Trigonal CuGaOSe from first principles

The starting structure is that of ZnO (F-43m), with half of the O replaced by Se and Zn replaced by equal parts of Cu and Ga in one ordered arrangement.

How was it computed?
The geometry is from PBEsol (VASP, 520 eV cutoff) under symmetry constraints. Values from the machine-learned potential MACE-MPA-0 follow a separate relaxation.

Computing times, on virtual CPUs of a shared server
Method | k-points | One run
PBEsol (VASP) | 12×12×12 | 1.8 min on 1 CPU
r2SCAN (VASP) | 12×12×12 | 5.3 min on 4 CPUs
MACE-MPA-0 | n/a | under 1 s on 1 CPU
One run is the wall time to compute the 4-atom cell from scratch, at fixed geometry with those k-points, plus any analysis of its bands, orbitals and charges, which differs between methods.

A machine-learned potential finds that this structure, once disturbed, distorts and gains at least 139 meV per atom. The density of states is a broadened average over interpolated bands, and can be 20% or more from the value at the Fermi level itself. The Fermi velocity is from interpolated bands, which at times puts it 10 to 20% too low. The k-mesh alone can make changes of about 3% in the density of states, so its trend here is hardly resolved.

What does the calculation predict?
Property | PBEsol | MACE-MPA-0
Formation energy (eV/atom) | −0.615 | −0.676
Volume per atom (Å³) | 16.10 | 17.09
Density of states at E_F (states/eV per atom) | 0.39 | n/a
Highest phonon at Γ (cm⁻¹) | n/a | 301
Mean Fermi velocity (10⁵ m/s) | 3.0 | n/a

It has no band gap in PBEsol, and the states at the Fermi level are mainly Cu d and Se p.

What is known of its stability?
At 0 K, local-orbital WC in the program SIESTA finds it unstable, with imaginary vibration at the zone centre (down to 55i cm⁻¹).

Where are the atoms?
The crystal is trigonal (R3m). Its primitive cell in fractional coordinates:
a, b, c = 3.538, 3.538, 6.284 Å; α, β, γ = 90°, 106.35°, 120°
O 0.2592 0.1296 0.3887
Cu 0.0275 0.0138 0.0413
Ga 0.9696 0.4848 0.4544
Se 0.2437 0.6219 0.8656